Relaxed structures: MoReSe4

A uniaxial stress strained a sheet of MoReSe4 along a shortest lattice vector. Positive strain is tensile. The atoms and the rest of the lattice relaxed, so that the only stress is the imposed one.

A sheet of MoReSe4, +0.75% uniaxial strain along a shortest lattice vector, relaxed in PBE (GPAW):
6
Lattice="0 -5.7711 0 3.2692 0 0 0 0 16.5444" pbc="T T F"
Se 0 -3.841 6.489
Se 1.635 -0.976 6.693
Re 0 -5.596 8.27
Mo 1.635 -3.047 8.27
Se 1.635 -0.976 9.848
Se 0 -3.841 10.052

A sheet of MoReSe4, +1.5% uniaxial strain along a shortest lattice vector, relaxed in PBE (GPAW):
6
Lattice="0 -5.7627 0 3.2935 0 0 0 0 16.5444" pbc="T T F"
Se 0 -3.834 6.497
Se 1.647 -0.972 6.695
Re 0 -5.596 8.27
Mo 1.647 -3.04 8.27
Se 1.647 -0.972 9.846
Se 0 -3.834 10.043

A sheet of MoReSe4, +2.25% uniaxial strain along a shortest lattice vector, relaxed in PBE (GPAW):
6
Lattice="0 -5.7561 0 3.3179 0 0 0 0 16.5444" pbc="T T F"
Se 0 -3.829 6.507
Se 1.659 -0.969 6.697
Re 0 -5.598 8.27
Mo 1.659 -3.034 8.27
Se 1.659 -0.969 9.844
Se 0 -3.829 10.034

A sheet of MoReSe4, +2.25% uniaxial strain along a shortest lattice vector, other dimensions held, relaxed in PBE (GPAW):
6
Lattice="0 -5.7802 0 3.3179 0 0 0 0 16.5444" pbc="T T F"
Se 0 -3.846 6.511
Se 1.659 -0.973 6.7
Re 0 -5.621 8.27
Mo 1.659 -3.045 8.27
Se 1.659 -0.973 9.841
Se 0 -3.846 10.03
